Relaxed structures: Cs2MgI4

One point defect at a time was put into Cs2MgI4: Mg vacancy; I vacancy (next to 2 Mg); Cs vacancy. The perfect cell has 35 atoms. Its lattice was held, and the atoms relaxed.

A neutral Mg vacancy in Cs2MgI4 (I4/mmm), 35-atom cell, spin-polarized, relaxed in r2SCAN:
{"group": "I4/m", "cell": {"a": 13.145, "c": 18.944}, "sites": [["Cs", "4e", 0, 0, 0.3628], ["Cs", "16i", 0.0977, 0.296, 0.1406], ["I", "4c", 0, 0.5, 0], ["I", "4e", 0, 0, 0.1656], ["I", "8h", 0.0961, 0.7973, 0.5], ["I", "8h", 0.1015, 0.7995, 0], ["I", "16i", 0.1029, 0.2995, 0.3448], ["Mg", "8h", 0.1082, 0.3024, 0.5]]}

A neutral Mg vacancy in Cs2MgI4 (I4/mmm), 35-atom cell, spin-polarized, relaxed in PBEsol:
{"group": "I4/m", "cell": {"a": 12.965, "c": 18.575}, "sites": [["Cs", "4e", 0, 0, 0.3621], ["Cs", "16i", 0.0974, 0.2956, 0.14], ["I", "4c", 0, 0.5, 0], ["I", "4e", 0, 0, 0.1635], ["I", "8h", 0.0954, 0.7971, 0.5], ["I", "8h", 0.0998, 0.8029, 0], ["I", "16i", 0.1048, 0.2998, 0.3442], ["Mg", "8h", 0.1101, 0.3026, 0.5]]}

A neutral I vacancy (next to 2 Mg) in Cs2MgI4 (I4/mmm), 35-atom cell, relaxed in r2SCAN:
{"group": "C2/m", "cell": {"a": 18.59, "b": 18.944, "c": 13.145, "beta": 135.0}, "sites": [["Cs", "4h", 0, 0.3606, 0.5], ["Cs", "8j", 0.1058, 0.1432, 0.8945], ["Cs", "8j", 0.1982, 0.3581, 0.2989], ["I", "2b", 0, 0.5, 0], ["I", "4h", 0, 0.158, 0.5], ["I", "4i", 0.0927, 0, 0.3851], ["I", "4i", 0.0969, 0.5, 0.3987], ["I", "4i", 0.2003, 0, 0.7902], ["I", "4i", 0.2108, 0.5, 0.8139], ["I", "8j", 0.0998, 0.342, 0.8998], ["I", "8j", 0.1778, 0.1519, 0.2669], ["Mg", "2c", 0, 0, 0.5], ["Mg", "4i", 0.1039, 0.5, 0.9068], ["Mg", "4i", 0.2114, 0, 0.3163]]}

A neutral I vacancy (next to 2 Mg) in Cs2MgI4 (I4/mmm), 35-atom cell, relaxed in PBEsol:
{"group": "C2/m", "cell": {"a": 18.335, "b": 18.575, "c": 12.965, "beta": 135.0}, "sites": [["Cs", "4g", 0, 0.1383, 0], ["Cs", "8j", 0.1068, 0.3575, 0.3937], ["Cs", "8j", 0.1972, 0.1415, 0.7965], ["I", "2c", 0, 0, 0.5], ["I", "4g", 0, 0.341, 0], ["I", "4i", 0.0931, 0.5, 0.8872], ["I", "4i", 0.0987, 0, 0.9004], ["I", "4i", 0.2014, 0.5, 0.2913], ["I", "4i", 0.2091, 0, 0.3122], ["I", "8j", 0.0986, 0.1589, 0.3982], ["I", "8j", 0.1722, 0.3475, 0.7586], ["Mg", "2b", 0, 0.5, 0], ["Mg", "4i", 0.1025, 0, 0.4044], ["Mg", "4i", 0.2076, 0.5, 0.8111]]}

A neutral Cs vacancy in Cs2MgI4 (I4/mmm), 35-atom cell, relaxed in r2SCAN:
{"group": "I4", "cell": {"a": 13.145, "c": 18.944}, "sites": [["Cs", "2a", 0, 0, 0.2372], ["Cs", "8c", 0.1015, 0.2968, 0.744], ["Cs", "8c", 0.1031, 0.2997, 0.4582], ["I", "2a", 0, 0, 0.4473], ["I", "2a", 0, 0, 0.7532], ["I", "4b", 0, 0.5, 0.1059], ["I", "8c", 0.0986, 0.2947, 0.2532], ["I", "8c", 0.0993, 0.7992, 0.6019], ["I", "8c", 0.1004, 0.8001, 0.0955], ["I", "8c", 0.1029, 0.315, 0.9462], ["Mg", "2a", 0, 0, 0.6023], ["Mg", "8c", 0.0988, 0.2987, 0.098]]}

A neutral Cs vacancy in Cs2MgI4 (I4/mmm), 35-atom cell, relaxed in PBEsol:
{"group": "I4", "cell": {"a": 12.965, "c": 18.575}, "sites": [["Cs", "2a", 0, 0, 0.0359], ["Cs", "8c", 0.1025, 0.2995, 0.2588], ["Cs", "8c", 0.1031, 0.2966, 0.5435], ["I", "2a", 0, 0, 0.2465], ["I", "2a", 0, 0, 0.5544], ["I", "4b", 0, 0.5, 0.4075], ["I", "8c", 0.0984, 0.2933, 0.0541], ["I", "8c", 0.0989, 0.7989, 0.4024], ["I", "8c", 0.1005, 0.8, 0.8945], ["I", "8c", 0.1033, 0.3176, 0.7451], ["Mg", "2a", 0, 0, 0.4022], ["Mg", "8c", 0.0988, 0.299, 0.8981]]}
